Y2Cu2GeSn (P-6m2)

This crystal was modelled from La2Cu2GeSn (P-6m2) by replacing La by Y.

The geometry is from PBEsol (our DFT code, 420 eV cutoff) under symmetry constraints. Values from the machine-learned potential SevenNet-l3i5, r2SCAN (our DFT code) and LDA (Quantum ESPRESSO) follow a separate relaxation.

Computing times, on virtual CPUs of a shared AMD EPYC server
Method | k-points | One run
PBEsol (our DFT code) | 9×9×4 | 33 s on 1 CPU
LDA (Quantum ESPRESSO) | 9×9×4 | not given
r2SCAN (our DFT code) | 9×9×4 | 25 s on 1 CPU
SevenNet-l3i5 | n/a | under 1 s on 1 CPU
One run is the wall time to compute the 6-atom cell from scratch, at fixed geometry with those k-points, plus any analysis of its bands, orbitals and charges, which differs between methods.

A machine-learned potential finds that this structure, once disturbed, distorts and gains at least 23 meV per atom. The density of states is a broadened average over interpolated bands, and can be 20% or more from the value at the Fermi level itself.

The crystal is hexagonal (P-6m2). Its primitive cell in POSCAR format:
Y2Cu2GeSn
1.0
4.3137 0 0
-2.1569 3.7358 0
0 0 7.3894
Cu Ge Sn Y
2 1 1 2
Direct
0.3333 0.6667 0
0.6667 0.3333 0.5
0.6667 0.3333 0
0.3333 0.6667 0.5
0 0 0.2405
0 0 0.7595

Property | PBEsol | SevenNet-l3i5 | r2SCAN | LDA
Formation energy (eV/atom) | −0.657 | −0.628 | −0.686 | −0.673
Volume per atom (Å³) | 19.85 | 20.64 | 20.56 | 19.20
Bulk modulus (GPa) | 90 | 79 | 87 | n/a
Density of states at E_F (states/eV per atom) | 0.35 | n/a | 0.32 | 0.35
Shear modulus (GPa) | 56 | 37 | 52 | n/a
Debye temperature from elasticity (K) | 346 | 284 | 338 | n/a
Highest phonon at Γ (cm⁻¹) | 244 | 223 | 240 | n/a

It has no band gap in PBEsol.

At 0 K, PBEsol finds it unstable, with imaginary vibration at the zone centre (down to 82i cm⁻¹).